Relaxed structures: CaNiCN

In CaNiCN, every Ni atom was replaced by Cu, Zn or Pt. Each began in the structure of CaNiCN, and the atoms and the lattice relaxed within its symmetry.

CaNiCN (P4/nmm), relaxed in vdW-DF3-opt2 (Quantum ESPRESSO):
{"group": "P4/nmm", "origin": 2, "cell": {"a": 3.445, "c": 7.385}, "sites": [["C", "2c", 0.25, 0.25, 0.1599], ["Ca", "2c", 0.25, 0.25, 0.6641], ["N", "2c", 0.25, 0.25, 0.3403], ["Ni", "2a", 0.25, 0.75, 0]]}

CaNiCN (P4/nmm), relaxed in SCAN (VASP):
{"group": "P4/nmm", "origin": 2, "cell": {"a": 3.442, "c": 7.401}, "sites": [["C", "2c", 0.25, 0.25, 0.1594], ["Ca", "2c", 0.25, 0.25, 0.6638], ["N", "2c", 0.25, 0.25, 0.3383], ["Ni", "2a", 0.25, 0.75, 0]]}

CaCuCN (P4/nmm), relaxed in PBEsol (our DFT code):
{"group": "P4/nmm", "origin": 2, "cell": {"a": 3.48, "c": 7.443}, "sites": [["C", "2c", 0.25, 0.25, 0.1697], ["Ca", "2c", 0.25, 0.25, 0.6633], ["Cu", "2a", 0.25, 0.75, 0], ["N", "2c", 0.25, 0.25, 0.3476]]}

CaCuCN (P4/nmm), relaxed in vdW-DF3-opt2 (Quantum ESPRESSO):
{"group": "P4/nmm", "origin": 2, "cell": {"a": 3.499, "c": 7.482}, "sites": [["C", "2c", 0.25, 0.25, 0.1706], ["Ca", "2c", 0.25, 0.25, 0.6635], ["Cu", "2a", 0.25, 0.75, 0], ["N", "2c", 0.25, 0.25, 0.3484]]}

CaCuCN (P4/nmm), relaxed in SCAN (VASP):
{"group": "P4/nmm", "origin": 2, "cell": {"a": 3.508, "c": 7.48}, "sites": [["C", "2c", 0.25, 0.25, 0.1693], ["Ca", "2c", 0.25, 0.25, 0.6644], ["Cu", "2a", 0.25, 0.75, 0], ["N", "2c", 0.25, 0.25, 0.346]]}

CaZnCN (P4/nmm), unstable to distortion according to a learned potential, relaxed in PBEsol (our DFT code):
{"group": "P4/nmm", "origin": 2, "cell": {"a": 3.551, "c": 7.642}, "sites": [["C", "2c", 0.25, 0.25, 0.1762], ["Ca", "2c", 0.25, 0.25, 0.6574], ["N", "2c", 0.25, 0.25, 0.3517], ["Zn", "2a", 0.25, 0.75, 0]]}

CaZnCN (P4/nmm), unstable to distortion according to a learned potential, relaxed in vdW-DF3-opt2 (Quantum ESPRESSO):
{"group": "P4/nmm", "origin": 2, "cell": {"a": 3.571, "c": 7.691}, "sites": [["C", "2c", 0.25, 0.25, 0.1779], ["Ca", "2c", 0.25, 0.25, 0.6578], ["N", "2c", 0.25, 0.25, 0.3529], ["Zn", "2a", 0.25, 0.75, 0]]}

CaZnCN (P4/nmm), unstable to distortion according to a learned potential, relaxed in SCAN (VASP):
{"group": "P4/nmm", "origin": 2, "cell": {"a": 3.578, "c": 7.696}, "sites": [["C", "2c", 0.25, 0.25, 0.176], ["Ca", "2c", 0.25, 0.25, 0.6578], ["N", "2c", 0.25, 0.25, 0.35], ["Zn", "2a", 0.25, 0.75, 0]]}

CaPtCN (P4/nmm), unstable to distortion according to a learned potential, relaxed in PBEsol (our DFT code):
{"group": "P4/nmm", "origin": 2, "cell": {"a": 3.706, "c": 7.49}, "sites": [["C", "2c", 0.25, 0.25, 0.1761], ["Ca", "2c", 0.25, 0.25, 0.6614], ["N", "2c", 0.25, 0.25, 0.3502], ["Pt", "2a", 0.25, 0.75, 0]]}

CaPtCN (P4/nmm), unstable to distortion according to a learned potential, relaxed in vdW-DF3-opt2 (Quantum ESPRESSO):
{"group": "P4/nmm", "origin": 2, "cell": {"a": 3.725, "c": 7.529}, "sites": [["C", "2c", 0.25, 0.25, 0.1779], ["Ca", "2c", 0.25, 0.25, 0.6623], ["N", "2c", 0.25, 0.25, 0.3515], ["Pt", "2a", 0.25, 0.75, 0]]}

CaPtCN (P4/nmm), unstable to distortion according to a learned potential, relaxed in SCAN (VASP):
{"group": "P4/nmm", "origin": 2, "cell": {"a": 3.696, "c": 7.536}, "sites": [["C", "2c", 0.25, 0.25, 0.1762], ["Ca", "2c", 0.25, 0.25, 0.6632], ["N", "2c", 0.25, 0.25, 0.3487], ["Pt", "2a", 0.25, 0.75, 0]]}

CaPtCN (P4/nmm), held on the lattice of CaNiCN, relaxed in r2SCAN (our DFT code):
{"group": "P4/nmm", "origin": 2, "cell": {"a": 3.443, "c": 7.413}, "sites": [["C", "2c", 0.25, 0.25, 0.184], ["Ca", "2c", 0.25, 0.25, 0.6607], ["N", "2c", 0.25, 0.25, 0.3585], ["Pt", "2a", 0.25, 0.75, 0]]}

CaPtCN (P4/nmm), held on the lattice of CaNiCN, relaxed in PBEsol (our DFT code):
{"group": "P4/nmm", "origin": 2, "cell": {"a": 3.426, "c": 7.349}, "sites": [["C", "2c", 0.25, 0.25, 0.1832], ["Ca", "2c", 0.25, 0.25, 0.6606], ["N", "2c", 0.25, 0.25, 0.3596], ["Pt", "2a", 0.25, 0.75, 0]]}

CaPtCN (P4/nmm), held on the lattice of CaNiCN, relaxed in vdW-DF3-opt2 (Quantum ESPRESSO):
{"group": "P4/nmm", "origin": 2, "cell": {"a": 3.444, "c": 7.386}, "sites": [["C", "2c", 0.25, 0.25, 0.1841], ["Ca", "2c", 0.25, 0.25, 0.661], ["N", "2c", 0.25, 0.25, 0.3602], ["Pt", "2a", 0.25, 0.75, 0]]}

CaPtCN (P4/nmm), held on the lattice of CaNiCN, relaxed in SCAN (VASP):
{"group": "P4/nmm", "origin": 2, "cell": {"a": 3.442, "c": 7.401}, "sites": [["C", "2c", 0.25, 0.25, 0.1807], ["Ca", "2c", 0.25, 0.25, 0.6614], ["N", "2c", 0.25, 0.25, 0.3559], ["Pt", "2a", 0.25, 0.75, 0]]}
